Computed properties of In7AlP3Sb5 (P3m1)

In7AlP3Sb5 was modelled from In7AlAs3Sb5 (Cm; itself made from InSb by substitution) by replacing As by P.

How was it computed?
The geometry is from PBEsol (VASP, 520 eV cutoff) under symmetry constraints. Values from the machine-learned potential PET-OMat-S follow a separate relaxation.

Computing times, on virtual CPUs of a shared server
Method | k-points | One run
PBEsol (VASP) | 9×9×1 | 3 min on 4 CPUs
PET-OMat-S | n/a | under 1 s on 1 CPU
One run is the wall time to compute the 16-atom cell from scratch, at fixed geometry with those k-points, plus any analysis of its bands, orbitals and charges, which differs between methods.

The formation energy's elemental references include orthorhombic P.

Where are the atoms?
The crystal is trigonal (P3m1). Its primitive cell in POSCAR format:
In7AlP3Sb5
1.0
3.8032 -2.1958 0
3.8032 2.1958 0
0 0 29.0076
Al P In Sb
1 3 7 5
Direct
0.3333 0.3333 0.7483
0.3333 0.3333 0.4187
0.3333 0.3333 0.6664
0.6667 0.6667 0.7684
0.6667 0.6667 0.1249
0.3333 0.3333 0.9908
0.6667 0.6667 0.3938
0.3333 0.3333 0.259
0.6667 0.6667 0.6414
0.3333 0.3333 0.5068
0.6667 0.6667 0.8566
0.6667 0.6667 0.0282
0.3333 0.3333 0.1622
0.6667 0.6667 0.2961
0.6667 0.6667 0.5441
0.3333 0.3333 0.8943

Al has 4 P at 2.38 to 2.60 Å.

What does the calculation predict?
Property | PBEsol | PET-OMat-S
Formation energy (eV/atom) | −0.076 | −0.112
Volume per atom (Å³) | 30.28 | 31.82
Bulk modulus (GPa) | n/a | 43

It has no band gap in PBEsol.

What is known of its stability?
At 0 K, PET-OMat-S finds no imaginary vibration in a supercell of 64 atoms.